Trigonal Zr6CN from first principles

This crystal was derived from Hf3N (P6322) by replacing 50% of the N by C in an ordered pattern, then replacing Hf by Zr.

Method
VASP relaxed the cell in r2SCAN, with PBE PAW potentials (C, N, Zr_sv), a 520 eV cutoff, Gaussian smearing of 0.1 eV. That geometry also served for MS-B86bl (VASP). A copy was also relaxed with PBEsol (Quantum ESPRESSO) and the machine-learned potential PET-OMAD-S.

Computing times, on virtual CPUs of a shared Intel Xeon server
Method | k-points | One run
r2SCAN (VASP) | 8×8×7 | not given
r2SCAN (GPAW) | 8×8×7 | 9.4 min on 8 CPUs
PBEsol (Quantum ESPRESSO) | 8×8×7 | not given
MS-B86bl (VASP) | 8×8×7 | not given
r2SCAN+rVV10 (VASP) | 8×8×7 | not given
PET-OMAD-S | n/a | under 1 s on 1 CPU
One run is the wall time to compute the 8-atom cell from scratch, at fixed geometry with those k-points, plus any analysis of its bands, orbitals and charges, which differs between methods.

The formation energy's elemental references include diamond-cubic C. MS-B86bl is a meta-GGA “made simple”, meant for molecules on metals. The density of states is a broadened average over interpolated bands, and can be 20% or more from the value at the Fermi level itself.

Structure
{"space_group": "P312 (No. 149)", "abc_angstrom": [5.711, 5.711, 5.306], "angles": [90, 90, 120], "sites": [["C", "1d", 0.3333, 0.6667, 0.5], ["N", "1e", 0.6667, 0.3333, 0], ["Zr", "6l", 0.3491, 0.0009, 0.2482]]}

Properties
Property | r2SCAN | PBEsol | PET-OMAD-S | MS-B86bl
Formation energy (eV/atom) | −0.780 | −0.734 | −0.763 | n/a
Volume per atom (Å³) | 18.74 | 18.11 | 17.86 | n/a
Bulk modulus (GPa) | n/a | n/a | 123 | n/a
Density of states within 0.4 eV of E_F (states/eV per atom) | 0.74 | 0.86 | n/a | 0.82

It has no band gap in r2SCAN, and the states at the Fermi level are mainly Zr d.

Stability
At 0 K, PET-OMAD-S finds no imaginary vibration in a supercell of 64 atoms.